Relaxed structures: InAl5PSb5

In InAl5PSb5, every P atom was replaced by N or As. Each began in the structure of InAl5PSb5, and the atoms and the lattice relaxed within its symmetry.

InAl5PSb5 (P3m1), relaxed in r2SCAN-L (VASP):
{"group": "P3m1", "cell": {"a": 4.321, "c": 21.266}, "sites": [["Al", "1a", 0, 0, 0.4884], ["Al", "1b", "1/3", "2/3", 0.1793], ["Al", "1b", "1/3", "2/3", 0.6569], ["Al", "1c", "2/3", "1/3", 0.3475], ["Al", "1c", "2/3", "1/3", 0.8251], ["In", "1a", 0, 0, 0.0002], ["P", "1a", 0, 0, 0.377], ["Sb", "1a", 0, 0, 0.8675], ["Sb", "1b", "1/3", "2/3", 0.0546], ["Sb", "1b", "1/3", "2/3", 0.5317], ["Sb", "1c", "2/3", "1/3", 0.222], ["Sb", "1c", "2/3", "1/3", 0.6997]]}

InAl5PSb5 (P3m1), relaxed in revPBE0 (VASP):
{"group": "P3m1", "cell": {"a": 4.335, "c": 21.337}, "sites": [["Al", "1a", 0, 0, 0.4884], ["Al", "1b", "1/3", "2/3", 0.1786], ["Al", "1b", "1/3", "2/3", 0.6572], ["Al", "1c", "2/3", "1/3", 0.3468], ["Al", "1c", "2/3", "1/3", 0.8258], ["In", "1a", 0, 0, 0.0008], ["P", "1a", 0, 0, 0.3767], ["Sb", "1a", 0, 0, 0.8684], ["Sb", "1b", "1/3", "2/3", 0.0539], ["Sb", "1b", "1/3", "2/3", 0.5318], ["Sb", "1c", "2/3", "1/3", 0.2213], ["Sb", "1c", "2/3", "1/3", 0.7002]]}

InAl5PSb5 (P3m1), relaxed in LDA (SIESTA):
{"group": "P3m1", "cell": {"a": 4.298, "c": 21.105}, "sites": [["Al", "1a", 0, 0, 0.4884], ["Al", "1b", "1/3", "2/3", 0.1788], ["Al", "1b", "1/3", "2/3", 0.6573], ["Al", "1c", "2/3", "1/3", 0.3473], ["Al", "1c", "2/3", "1/3", 0.826], ["In", "1a", 0, 0, 0.0004], ["P", "1a", 0, 0, 0.3761], ["Sb", "1a", 0, 0, 0.8685], ["Sb", "1b", "1/3", "2/3", 0.0538], ["Sb", "1b", "1/3", "2/3", 0.5317], ["Sb", "1c", "2/3", "1/3", 0.2214], ["Sb", "1c", "2/3", "1/3", 0.7003]]}

InAl5NSb5 (P3m1), unstable to distortion according to a learned potential, relaxed in PBEsol (Quantum ESPRESSO):
{"group": "P3m1", "cell": {"a": 4.216, "c": 20.767}, "sites": [["Al", "1a", 0, 0, 0.4694], ["Al", "1b", "1/3", "2/3", 0.1893], ["Al", "1b", "1/3", "2/3", 0.647], ["Al", "1c", "2/3", "1/3", 0.3629], ["Al", "1c", "2/3", "1/3", 0.8214], ["In", "1a", 0, 0, 0.0019], ["N", "1a", 0, 0, 0.3799], ["Sb", "1a", 0, 0, 0.868], ["Sb", "1b", "1/3", "2/3", 0.0615], ["Sb", "1b", "1/3", "2/3", 0.52], ["Sb", "1c", "2/3", "1/3", 0.2346], ["Sb", "1c", "2/3", "1/3", 0.6941]]}

InAl5AsSb5 (P3m1), relaxed in r2SCAN (VASP):
{"group": "P3m1", "cell": {"a": 4.356, "c": 21.387}, "sites": [["Al", "1a", 0, 0, 0.4918], ["Al", "1b", "1/3", "2/3", 0.1768], ["Al", "1b", "1/3", "2/3", 0.6592], ["Al", "1c", "2/3", "1/3", 0.3439], ["Al", "1c", "2/3", "1/3", 0.8266], ["As", "1a", 0, 0, 0.3763], ["In", "1a", 0, 0, 0.0002], ["Sb", "1a", 0, 0, 0.8683], ["Sb", "1b", "1/3", "2/3", 0.0525], ["Sb", "1b", "1/3", "2/3", 0.5342], ["Sb", "1c", "2/3", "1/3", 0.2187], ["Sb", "1c", "2/3", "1/3", 0.7014]]}

InAl5AsSb5 (P3m1), relaxed in PBEsol (Quantum ESPRESSO):
{"group": "P3m1", "cell": {"a": 4.337, "c": 21.281}, "sites": [["Al", "1a", 0, 0, 0.4919], ["Al", "1b", "1/3", "2/3", 0.1769], ["Al", "1b", "1/3", "2/3", 0.6593], ["Al", "1c", "2/3", "1/3", 0.3441], ["Al", "1c", "2/3", "1/3", 0.8266], ["As", "1a", 0, 0, 0.3759], ["In", "1a", 0, 0, 0.9999], ["Sb", "1a", 0, 0, 0.8683], ["Sb", "1b", "1/3", "2/3", 0.0525], ["Sb", "1b", "1/3", "2/3", 0.5343], ["Sb", "1c", "2/3", "1/3", 0.2188], ["Sb", "1c", "2/3", "1/3", 0.7014]]}

InAl5AsSb5 (P3m1), relaxed in revPBE0 (VASP):
{"group": "P3m1", "cell": {"a": 4.361, "c": 21.442}, "sites": [["Al", "1a", 0, 0, 0.492], ["Al", "1b", "1/3", "2/3", 0.1767], ["Al", "1b", "1/3", "2/3", 0.6593], ["Al", "1c", "2/3", "1/3", 0.3437], ["Al", "1c", "2/3", "1/3", 0.8265], ["As", "1a", 0, 0, 0.3764], ["In", "1a", 0, 0, 0.0002], ["Sb", "1a", 0, 0, 0.8684], ["Sb", "1b", "1/3", "2/3", 0.0524], ["Sb", "1b", "1/3", "2/3", 0.5343], ["Sb", "1c", "2/3", "1/3", 0.2186], ["Sb", "1c", "2/3", "1/3", 0.7015]]}

InAl5AsSb5 (P3m1), relaxed in LDA (SIESTA):
{"group": "P3m1", "cell": {"a": 4.323, "c": 21.206}, "sites": [["Al", "1a", 0, 0, 0.4921], ["Al", "1b", "1/3", "2/3", 0.1766], ["Al", "1b", "1/3", "2/3", 0.6595], ["Al", "1c", "2/3", "1/3", 0.3438], ["Al", "1c", "2/3", "1/3", 0.8269], ["As", "1a", 0, 0, 0.3759], ["In", "1a", 0, 0, 0.9999], ["Sb", "1a", 0, 0, 0.8685], ["Sb", "1b", "1/3", "2/3", 0.0521], ["Sb", "1b", "1/3", "2/3", 0.5344], ["Sb", "1c", "2/3", "1/3", 0.2184], ["Sb", "1c", "2/3", "1/3", 0.7017]]}
